Relaxed structures: Be4PdZn

In Be4PdZn, one Zn atom in 4 was replaced by Al, Ni or In. All runs used one cell of 24 atoms, in which the atoms and the lattice relaxed.

Al substituting for Zn in Be4PdZn (F-43m), 1 in 4, relaxed in PBE (Quantum ESPRESSO):
{"group": "P-43m", "cell": {"a": 6.191}, "sites": [["Al", "1a", 0, 0, 0], ["Be", "4e", 0.3766, 0.3766, 0.3766], ["Be", "12i", 0.1252, 0.1252, 0.3766], ["Pd", "4e", 0.2459, 0.2459, 0.7541], ["Zn", "3c", 0, 0.5, 0.5]]}

Ni substituting for Zn in Be4PdZn (F-43m), 1 in 4, relaxed in PBE (Quantum ESPRESSO):
{"group": "P-43m", "cell": {"a": 6.155}, "sites": [["Be", "4e", 0.3746, 0.3746, 0.3746], ["Be", "12i", 0.1206, 0.1206, 0.367], ["Ni", "1a", 0, 0, 0], ["Pd", "4e", 0.2527, 0.2527, 0.7473], ["Zn", "3c", 0, 0.5, 0.5]]}

In substituting for Zn in Be4PdZn (F-43m), 1 in 4, relaxed in PBE (Quantum ESPRESSO):
{"group": "P-43m", "cell": {"a": 6.257}, "sites": [["Be", "4e", 0.3768, 0.3768, 0.3768], ["Be", "12i", 0.1278, 0.1278, 0.3826], ["In", "1a", 0, 0, 0], ["Pd", "4e", 0.2541, 0.2541, 0.7459], ["Zn", "3c", 0, 0.5, 0.5]]}
